Relaxed structures: AlZr

In AlZr, one Zr atom in 18 was replaced by V or W. All runs used one cell of 36 atoms, in which the atoms and the lattice relaxed.

AlZr (P-6m2), relaxed in r2SCAN (VASP):
{"group": "P-6m2", "cell": {"a": 3.062, "c": 4.905}, "sites": [["Al", "1d", "1/3", "2/3", 0.5], ["Zr", "1a", 0, 0, 0]]}

V substituting for Zr in AlZr (P-6m2), 1 in 18, relaxed in r2SCAN (VASP):
{"group": "P-6m2", "cell": {"a": 9.15, "c": 9.742}, "sites": [["Al", "6n", 0.1039, 0.2078, 0.2444], ["Al", "6n", 0.105, 0.5525, 0.2477], ["Al", "6n", 0.4462, 0.2231, 0.251], ["V", "1a", 0, 0, 0], ["Zr", "1b", 0, 0, 0.5], ["Zr", "1c", "1/3", "2/3", 0], ["Zr", "1d", "1/3", "2/3", 0.5], ["Zr", "1e", "2/3", "1/3", 0], ["Zr", "1f", "2/3", "1/3", 0.5], ["Zr", "6l", 0.3269, 0.002, 0], ["Zr", "6m", 0.0007, 0.3318, 0.5]]}

V substituting for Zr in AlZr (P-6m2), 1 in 18, relaxed in PBE (Quantum ESPRESSO):
{"group": "P-6m2", "cell": {"a": 9.179, "c": 9.75}, "sites": [["Al", "6n", 0.1042, 0.2084, 0.2443], ["Al", "6n", 0.1064, 0.5532, 0.2478], ["Al", "6n", 0.4459, 0.2229, 0.2509], ["V", "1a", 0, 0, 0], ["Zr", "1b", 0, 0, 0.5], ["Zr", "1c", "1/3", "2/3", 0], ["Zr", "1d", "1/3", "2/3", 0.5], ["Zr", "1e", "2/3", "1/3", 0], ["Zr", "1f", "2/3", "1/3", 0.5], ["Zr", "6l", 0.3273, 0.0018, 0], ["Zr", "6m", 0.0008, 0.332, 0.5]]}

W substituting for Zr in AlZr (P-6m2), 1 in 18, relaxed in r2SCAN (VASP):
{"group": "P-6m2", "cell": {"a": 9.174, "c": 9.722}, "sites": [["Al", "6n", 0.1033, 0.2067, 0.2444], ["Al", "6n", 0.1046, 0.5523, 0.2471], ["Al", "6n", 0.448, 0.224, 0.2514], ["W", "1a", 0, 0, 0], ["Zr", "1b", 0, 0, 0.5], ["Zr", "1c", "1/3", "2/3", 0], ["Zr", "1d", "1/3", "2/3", 0.5], ["Zr", "1e", "2/3", "1/3", 0], ["Zr", "1f", "2/3", "1/3", 0.5], ["Zr", "6l", 0.328, 0.0037, 0], ["Zr", "6m", 0.0007, 0.3318, 0.5]]}

W substituting for Zr in AlZr (P-6m2), 1 in 18, relaxed in PBE (Quantum ESPRESSO):
{"group": "P-6m2", "cell": {"a": 9.201, "c": 9.728}, "sites": [["Al", "6n", 0.1037, 0.2075, 0.2445], ["Al", "6n", 0.106, 0.553, 0.2473], ["Al", "6n", 0.4474, 0.2237, 0.2512], ["W", "1a", 0, 0, 0], ["Zr", "1b", 0, 0, 0.5], ["Zr", "1c", "1/3", "2/3", 0], ["Zr", "1d", "1/3", "2/3", 0.5], ["Zr", "1e", "2/3", "1/3", 0], ["Zr", "1f", "2/3", "1/3", 0.5], ["Zr", "6l", 0.328, 0.003, 0], ["Zr", "6m", 0.0008, 0.332, 0.5]]}
